Zn4CrAlO7 (P63/mmc)

The starting structure is that of Zn4InGaO7 (P63/mmc), with In replaced by Cr, and Ga replaced by Al.

VASP relaxed the atoms and the lattice in PBE+U, with PBE PAW potentials (O, Al, Cr_pv, Zn), a 520 eV cutoff, Gaussian smearing of 0.05 eV, U = 3.7 eV on Cr d and 8×8×1 k-points along the computed cell's own vectors. r2SCAN was run once at that geometry, with no U, from the same starting spins. Its potential for Cr has the 3p shell in the core. The spins are collinear and spin–orbit coupling is left out, so no moment has an orbital part. An atom's moment is the part within a sphere round it, so the atoms' moments needn't add up to the cell's. In a test, such moments on V to Ni lay typically 0.2 to 0.4 μB from measured ordered moments. In a test, a search of spin orders like the one below ended with antiparallel spins for three in four known antiferromagnets, and with parallel ones for seven in eight ferromagnets.

Computing times, on virtual CPUs of a shared Intel Xeon server
Method | k-points | Work | Runs | Total CPU time
PBE+U (VASP) | 8×8×1 | 1 cell of 26 atoms, relaxed | 3 | 55 min
r2SCAN (VASP) | 8×8×1 | 1 cell of 26 atoms, fixed geometry | 1 | 2.2 h
A total includes any relaxation, mostly from another method's geometry, and further runs for band edges, spin states, other properties or references, whose cells and meshes can differ.

The PBE+U formation energy is against the pure elements, each relaxed by the same method but with no U on Cr. It includes the fitted corrections of Wang et al. (2021) that the Materials Project uses: −0.687 eV for each O and −1.999 eV for each Cr. In a test on known compounds, such values lay typically 0.05 eV per atom from measured enthalpies, and over 0.18 in one case of ten. It doesn't show whether the crystal is stable against other compounds.

The crystal is hexagonal, P63/mmc (No. 194), with a = 3.210 Å, c = 33.152 Å. These and the sites are of the conventional cell, and the computed one has 26 atoms.

Element | Site | Position | Spin moment in PBE+U (μB) | Spin moment in r2SCAN (μB)
O | 4f | 2/3, 1/3, 0.0288 | −0.06 | −0.04
O | 4e | 0, 0, 0.1102 | 0.00 | 0.00
O | 4f | 2/3, 1/3, 0.1921 | 0.00 | 0.00
O | 2b | 0, 0, 1/4 | 0.00 | 0.00
Al | 2d | 2/3, 1/3, 1/4 | 0.00 | 0.00
Cr | 2a | 0, 0, 0 | 3.03 | 2.98
Zn | 4f | 2/3, 1/3, 0.0889 | 0.00 | 0.00
Zn | 4e | 0, 0, 0.1705 | 0.00 | 0.00

Net spin moment of the 26-atom cell: PBE+U gives 6.00 μB, r2SCAN gives 6.00 μB
Formation energy: PBE+U gives −2.195 eV/atom
Volume: PBE+U gives 11.38 Å³ per atom

In PBE+U the state given has parallel spins, and a gap at the computed k-points. Its spins started with sizes of 4 μB on Cr. The crystal was first relaxed from a start with parallel spins, and one other pattern of signs was then tried at that geometry. The first state is the one given. The other had antiparallel spins that cancel, and lay within 1 meV per atom of Cr of it, above or below. So small a difference leaves the true order open. The relaxation kept the symmetry of the atoms and their starting spins. Any distortions of under 0.02 Å were then averaged out.